BaCuO6I (P-31c)

This crystal was derived from BaCuO6I (P312) by rearranging the Cu and I atoms into a pattern of space group P-31c.

How was it computed?
The geometry is from r2SCAN (VASP, 520 eV cutoff) under symmetry constraints. Values from the machine-learned potential SevenNet-l3i5 follow a separate relaxation.

Computing times, on virtual CPUs of a shared Intel Xeon server
Method | k-points | One run
r2SCAN (VASP) | 7×7×3 | not given
r2SCAN (GPAW) | 7×7×3 | 44 min on 8 CPUs
SevenNet-l3i5 | n/a | 1.4 s on 1 CPU
PBEsol+DMFT (w2dynamics) | 8×8×4 | not given
One run is the wall time to compute the 18-atom cell from scratch, at fixed geometry with those k-points, plus any analysis of its bands, orbitals and charges, which differs between methods. DMFT's k-points and times are for primitive cells, which can have fewer atoms, and one run covers its bands and all the iterations of its loop.

The formation energy's elemental references include the I2 molecule.

Where are the atoms?
The crystal is trigonal, P-31c (No. 163), with a = 5.182 Å, c = 11.508 Å. Its sites are O 12i (0.3961, 0.0174, 0.3447); Cu 2c (1/3, 2/3, 1/4); I 2d (2/3, 1/3, 1/4); Ba 2b (0, 0, 0). Ba has 6 O at 2.69 Å; Cu has 6 O at 2.00 Å; I has 6 O at 1.88 Å.

What does the calculation predict?
Property | Method and value
Formation energy (eV/atom) | r2SCAN gives −1.199, SevenNet-l3i5 gives −1.053
Volume per atom (Å³) | r2SCAN gives 14.87, SevenNet-l3i5 gives 15.36
Bulk modulus (GPa) | SevenNet-l3i5 gives 80

It has no band gap in r2SCAN. In GPAW, r2SCAN gives a formation energy of −0.973 eV/atom. Dynamical mean-field theory (PBEsol+DMFT in w2dynamics; U = 9.4 eV and J = 0.98 eV on Cu d; a static U of 3 eV on I p and 8 eV on O p) describes the paramagnet at 600 K. Such results depend on U and J, and a gap is typically 0.6 eV off. The paramagnet is an insulator, whose states are 30% Cu d just below the gap and 79% just above. It has a gap of about 2.5 eV and unscreened d moments of up to 1.6 μB.

What is known of its stability?
At 0 K, SevenNet-l3i5 finds no imaginary vibration in a supercell of 72 atoms.